Relaxed structures: HfV2O7

In HfV2O7, one O atom in 28 (next to 2 V) was replaced by H or As. All runs used one cell of 40 atoms, in which the atoms and the lattice relaxed.

H substituting for O (next to 2 V) in HfV2O7 (Pa-3), 1 in 28, spin-polarized, relaxed in r2SCAN:
{"group": "R-3", "cell": {"a": 12.639, "c": 15.298}, "sites": [["H", "3b", 0, 0, 0.5], ["Hf", "3a", 0, 0, 0], ["Hf", "9e", 0, 0.5, 0], ["O", "9d", 0, 0.5, 0.5], ["O", "18f", 0.0048, 0.6499, 0.0593], ["O", "18f", 0.0113, 0.8716, 0.0765], ["O", "18f", 0.0334, 0.5866, 0.8807], ["O", "18f", 0.0569, 0.1486, 0.3564], ["V", "6c", 0, 0, 0.3818], ["V", "18f", 0.0152, 0.2572, 0.872]]}

H substituting for O (next to 2 V) in HfV2O7 (Pa-3), 1 in 28, spin-polarized, relaxed in PBEsol:
{"group": "R-3", "cell": {"a": 12.64, "c": 15.295}, "sites": [["H", "3b", 0, 0, 0.5], ["Hf", "3a", 0, 0, 0], ["Hf", "9e", 0, 0.5, 0], ["O", "9d", 0, 0.5, 0.5], ["O", "18f", 0.004, 0.6485, 0.0599], ["O", "18f", 0.0102, 0.8708, 0.076], ["O", "18f", 0.0344, 0.5871, 0.8813], ["O", "18f", 0.0578, 0.1483, 0.3573], ["V", "6c", 0, 0, 0.3827], ["V", "18f", 0.0156, 0.2575, 0.8719]]}

H substituting for O (next to 2 V) in HfV2O7 (Pa-3), 1 in 28, spin-polarized, relaxed in HSE06:
{"group": "R-3", "cell": {"a": 12.638, "c": 15.259}, "sites": [["H", "3b", 0, 0, 0.5], ["Hf", "3a", 0, 0, 0], ["Hf", "9e", 0, 0.5, 0], ["O", "9d", 0, 0.5, 0.5], ["O", "18f", 0.0029, 0.6489, 0.0604], ["O", "18f", 0.0091, 0.8695, 0.0763], ["O", "18f", 0.0353, 0.5884, 0.8806], ["O", "18f", 0.0588, 0.1485, 0.3582], ["V", "6c", 0, 0, 0.382], ["V", "18f", 0.0161, 0.2576, 0.8719]]}

As substituting for O (next to 2 V) in HfV2O7 (Pa-3), 1 in 28, spin-polarized, relaxed in r2SCAN:
{"group": "R-3", "cell": {"a": 12.465, "c": 15.533}, "sites": [["As", "3b", 0, 0, 0.5], ["Hf", "3a", 0, 0, 0], ["Hf", "9e", 0, 0.5, 0], ["O", "9d", 0, 0.5, 0.5], ["O", "18f", 0.0104, 0.6937, 0.3927], ["O", "18f", 0.0179, 0.8754, 0.0792], ["O", "18f", 0.0201, 0.5821, 0.8806], ["O", "18f", 0.0449, 0.147, 0.3253], ["V", "6c", 0, 0, 0.3527], ["V", "18f", 0.011, 0.257, 0.8707]]}

As substituting for O (next to 2 V) in HfV2O7 (Pa-3), 1 in 28, spin-polarized, relaxed in PBEsol:
{"group": "R-3", "cell": {"a": 12.499, "c": 15.532}, "sites": [["As", "3b", 0, 0, 0.5], ["Hf", "3a", 0, 0, 0], ["Hf", "9e", 0, 0.5, 0], ["O", "9d", 0, 0.5, 0.5], ["O", "18f", 0.0123, 0.6936, 0.3935], ["O", "18f", 0.0156, 0.8739, 0.0783], ["O", "18f", 0.0227, 0.5832, 0.881], ["O", "18f", 0.0466, 0.1476, 0.3276], ["V", "6c", 0, 0, 0.3538], ["V", "18f", 0.012, 0.2573, 0.8707]]}

As substituting for O (next to 2 V) in HfV2O7 (Pa-3), 1 in 28, spin-polarized, relaxed in HSE06:
{"group": "R-3", "cell": {"a": 12.494, "c": 15.515}, "sites": [["As", "3b", 0, 0, 0.5], ["Hf", "3a", 0, 0, 0], ["Hf", "9e", 0, 0.5, 0], ["O", "9d", 0, 0.5, 0.5], ["O", "18f", 0.0125, 0.6923, 0.3942], ["O", "18f", 0.0146, 0.8725, 0.0787], ["O", "18f", 0.0235, 0.5846, 0.8805], ["O", "18f", 0.0478, 0.1467, 0.3275], ["V", "6c", 0, 0, 0.3534], ["V", "18f", 0.0124, 0.2575, 0.8706]]}
